Magnetic moments of CsRb2Mn2F7 (I4/mmm)

The starting structure is that of RbK2Mn2F7 (I4/mmm), with Rb replaced by Cs, and K replaced by Rb.

Method
VASP relaxed the atoms and the lattice in PBE+U, with PBE PAW potentials (F, Mn_pv, Rb_sv, Cs_sv), a 520 eV cutoff, Gaussian smearing of 0.05 eV, U = 3.9 eV on Mn d and 4×4×4 k-points along the computed cell's own vectors. r2SCAN was run once at that geometry, with no U, from the same starting spins. The spins are collinear and spin–orbit coupling is left out, so no moment has an orbital part. An atom's moment is the part within a sphere round it, so the atoms' moments needn't add up to the cell's. In a test, such moments on V to Ni lay typically 0.2 to 0.4 μB from measured ordered moments. In a test, a search of spin orders like the one below ended with antiparallel spins for three in four known antiferromagnets, and with parallel ones for seven in eight ferromagnets.

Computing times, on virtual CPUs of a shared server
Method | k-points | Work | Runs | Total CPU time
PBE+U (VASP) | 4×4×4 | 1 cell of 24 atoms, relaxed | 8 | 4.7 h
r2SCAN (VASP) | 4×4×4 | 1 cell of 24 atoms, fixed geometry | 1 | 2.1 h
A total includes any relaxation, mostly from another method's geometry, and further runs for band edges, spin states, other properties or references, whose cells and meshes can differ.

The PBE+U formation energy is against the pure elements, each relaxed by the same method but with no U on Mn. It includes the fitted corrections of Wang et al. (2021) that the Materials Project uses: −0.462 eV for each F and −1.668 eV for each Mn. In a test on known compounds, such values lay typically 0.05 eV per atom from measured enthalpies, and over 0.18 in one case of ten. It doesn't show whether the crystal is stable against other compounds.

Structure
The crystal is tetragonal (I4/mmm). Its 24-atom cell in fractional coordinates:
a, b, c = 6.152, 6.152, 11.828 Å; α, β, γ = 74.93°, 90°, 90°
F 0.75 0.848 0.8039
F 0.25 0.848 0.8039
F 0.5 0.3099 0.3801
F 0.5 0.6901 0.6199
F 0 0 0
F 0.75 0.152 0.1961
F 0.25 0.152 0.1961
F 0.25 0.348 0.8039
F 0.75 0.348 0.8039
F 0 0.8099 0.3801
F 0 0.1901 0.6199
F 0.5 0.5 0
F 0.25 0.652 0.1961
F 0.75 0.652 0.1961
Mn 0.5 0.5972 0.8056
Mn 0.5 0.4028 0.1944
Mn 0 0.0972 0.8056
Mn 0 0.9028 0.1944
Rb 0.5 0.1865 0.627
Rb 0.5 0.8135 0.373
Rb 0 0.6865 0.627
Rb 0 0.3135 0.373
Cs 0.5 0 0
Cs 0 0.5 0

Spin moments in μB, in the same order of atoms:
PBE+U: 0.00 0.00 −0.02 0.02 0.00 0.00 0.00 0.00 0.00 0.02 −0.02 0.00 0.00 0.00 4.66 −4.66 −4.66 4.66 0.00 0.00 0.00 0.00 0.00 0.00
r2SCAN: 0.00 0.00 −0.03 0.03 0.00 0.00 0.00 0.00 0.00 0.03 −0.03 0.00 0.00 0.00 4.60 −4.60 −4.60 4.60 0.00 0.00 0.00 0.00 0.00 0.00

Results
Property | Method and value
Net spin moment of the 24-atom cell | PBE+U gives 0.00 μB, r2SCAN gives 0.00 μB
Formation energy | PBE+U gives −3.003 eV/atom
Volume | PBE+U gives 18.01 Å³ per atom

In PBE+U the state given has antiparallel spins that cancel, and a gap at the computed k-points. Its spins started with sizes of 5 μB on Mn. The cell was doubled to hold this order. The crystal was first relaxed from a start with parallel spins, and two other patterns of signs were then tried at that geometry. The lower lay 13 meV per atom of Mn below the first state, so it was relaxed in its turn and is the one given. The first had parallel spins, with a net moment of 20.00 μB for this cell. An order that wasn't tried may lie lower. The relaxation kept the symmetry of the atoms and their starting spins. Any distortions of under 0.02 Å were then averaged out.